Relaxed structures: Bi4SeS

In Bi4SeS, every Bi atom was replaced by As, In or Sb. Each began in the structure of Bi4SeS, and the atoms and the lattice relaxed within its symmetry.

Bi4SeS (P-3m1), relaxed in r2SCAN+rVV10 (our DFT code):
{"group": "P-3m1", "cell": {"a": 4.169, "c": 23.95}, "sites": [["Bi", "2c", 0, 0, 0.1338], ["Bi", "2d", "1/3", "2/3", 0.0554], ["Bi", "2d", "1/3", "2/3", 0.2892], ["Bi", "2d", "1/3", "2/3", 0.5391], ["S", "2d", "1/3", "2/3", 0.7769], ["Se", "2c", 0, 0, 0.3585]]}

Bi4SeS (P-3m1), relaxed in rVV10 (our DFT code):
{"group": "P-3m1", "cell": {"a": 4.242, "c": 24.22}, "sites": [["Bi", "2c", 0, 0, 0.1354], ["Bi", "2d", "1/3", "2/3", 0.055], ["Bi", "2d", "1/3", "2/3", 0.2896], ["Bi", "2d", "1/3", "2/3", 0.54], ["S", "2d", "1/3", "2/3", 0.7773], ["Se", "2c", 0, 0, 0.3596]]}

Bi4SeS (P-3m1), relaxed in optPBE-vdW (VASP):
{"group": "P-3m1", "cell": {"a": 4.223, "c": 24.438}, "sites": [["Bi", "2c", 0, 0, 0.1355], ["Bi", "2d", "1/3", "2/3", 0.0562], ["Bi", "2d", "1/3", "2/3", 0.2895], ["Bi", "2d", "1/3", "2/3", 0.5393], ["S", "2d", "1/3", "2/3", 0.7767], ["Se", "2c", 0, 0, 0.3585]]}

As4SeS (P-3m1), relaxed in r2SCAN+rVV10 (our DFT code):
{"group": "P-3m1", "cell": {"a": 3.646, "c": 22.453}, "sites": [["As", "2c", 0, 0, 0.117], ["As", "2d", "1/3", "2/3", 0.0577], ["As", "2d", "1/3", "2/3", 0.2827], ["As", "2d", "1/3", "2/3", 0.5297], ["S", "2d", "1/3", "2/3", 0.7829], ["Se", "2c", 0, 0, 0.3527]]}

As4SeS (P-3m1), relaxed in rVV10 (our DFT code):
{"group": "P-3m1", "cell": {"a": 3.763, "c": 22.224}, "sites": [["As", "2c", 0, 0, 0.1184], ["As", "2d", "1/3", "2/3", 0.0576], ["As", "2d", "1/3", "2/3", 0.2843], ["As", "2d", "1/3", "2/3", 0.5303], ["S", "2d", "1/3", "2/3", 0.7832], ["Se", "2c", 0, 0, 0.3566]]}

As4SeS (P-3m1), relaxed in optPBE-vdW (VASP):
{"group": "P-3m1", "cell": {"a": 3.74, "c": 22.405}, "sites": [["As", "2c", 0, 0, 0.1185], ["As", "2d", "1/3", "2/3", 0.0578], ["As", "2d", "1/3", "2/3", 0.2834], ["As", "2d", "1/3", "2/3", 0.5303], ["S", "2d", "1/3", "2/3", 0.7835], ["Se", "2c", 0, 0, 0.3548]]}

In4SeS (P-3m1), relaxed in rVV10 (our DFT code):
{"group": "P-3m1", "cell": {"a": 4.079, "c": 23.089}, "sites": [["In", "2c", 0, 0, 0.1427], ["In", "2d", "1/3", "2/3", 0.0466], ["In", "2d", "1/3", "2/3", 0.292], ["In", "2d", "1/3", "2/3", 0.5482], ["S", "2d", "1/3", "2/3", 0.7942], ["Se", "2c", 0, 0, 0.3829]]}

In4SeS (P-3m1), relaxed in optPBE-vdW (VASP):
{"group": "P-3m1", "cell": {"a": 4.065, "c": 23.41}, "sites": [["In", "2c", 0, 0, 0.1424], ["In", "2d", "1/3", "2/3", 0.0465], ["In", "2d", "1/3", "2/3", 0.2923], ["In", "2d", "1/3", "2/3", 0.5479], ["S", "2d", "1/3", "2/3", 0.7959], ["Se", "2c", 0, 0, 0.3845]]}

Sb4SeS (P-3m1), relaxed in r2SCAN+rVV10 (our DFT code):
{"group": "P-3m1", "cell": {"a": 4.086, "c": 22.818}, "sites": [["S", "2d", "1/3", "2/3", 0.7779], ["Sb", "2c", 0, 0, 0.128], ["Sb", "2d", "1/3", "2/3", 0.0567], ["Sb", "2d", "1/3", "2/3", 0.2876], ["Sb", "2d", "1/3", "2/3", 0.5352], ["Se", "2c", 0, 0, 0.3585]]}

Sb4SeS (P-3m1), relaxed in rVV10 (our DFT code):
{"group": "P-3m1", "cell": {"a": 4.178, "c": 23.057}, "sites": [["S", "2d", "1/3", "2/3", 0.7777], ["Sb", "2c", 0, 0, 0.1288], ["Sb", "2d", "1/3", "2/3", 0.0572], ["Sb", "2d", "1/3", "2/3", 0.2885], ["Sb", "2d", "1/3", "2/3", 0.5354], ["Se", "2c", 0, 0, 0.3601]]}

Sb4SeS (P-3m1), relaxed in optPBE-vdW (VASP):
{"group": "P-3m1", "cell": {"a": 4.157, "c": 23.19}, "sites": [["S", "2d", "1/3", "2/3", 0.7777], ["Sb", "2c", 0, 0, 0.1288], ["Sb", "2d", "1/3", "2/3", 0.0572], ["Sb", "2d", "1/3", "2/3", 0.2881], ["Sb", "2d", "1/3", "2/3", 0.5354], ["Se", "2c", 0, 0, 0.3591]]}

Sb4SeS (P-3m1), held on the lattice of Bi4SeS, relaxed in r2SCAN+rVV10 (our DFT code):
{"group": "P-3m1", "cell": {"a": 4.169, "c": 23.946}, "sites": [["S", "2d", "1/3", "2/3", 0.7754], ["Sb", "2c", 0, 0, 0.1315], ["Sb", "2d", "1/3", "2/3", 0.0649], ["Sb", "2d", "1/3", "2/3", 0.2869], ["Sb", "2d", "1/3", "2/3", 0.5331], ["Se", "2c", 0, 0, 0.3532]]}

Sb4SeS (P-3m1), held on the lattice of Bi4SeS, relaxed in rVV10 (our DFT code):
{"group": "P-3m1", "cell": {"a": 4.241, "c": 24.226}, "sites": [["S", "2d", "1/3", "2/3", 0.7739], ["Sb", "2c", 0, 0, 0.1315], ["Sb", "2d", "1/3", "2/3", 0.064], ["Sb", "2d", "1/3", "2/3", 0.2894], ["Sb", "2d", "1/3", "2/3", 0.5335], ["Se", "2c", 0, 0, 0.3576]]}

Sb4SeS (P-3m1), held on the lattice of Bi4SeS, relaxed in optPBE-vdW (VASP):
{"group": "P-3m1", "cell": {"a": 4.222, "c": 24.45}, "sites": [["S", "2d", "1/3", "2/3", 0.7752], ["Sb", "2c", 0, 0, 0.132], ["Sb", "2d", "1/3", "2/3", 0.065], ["Sb", "2d", "1/3", "2/3", 0.2875], ["Sb", "2d", "1/3", "2/3", 0.5333], ["Se", "2c", 0, 0, 0.3542]]}
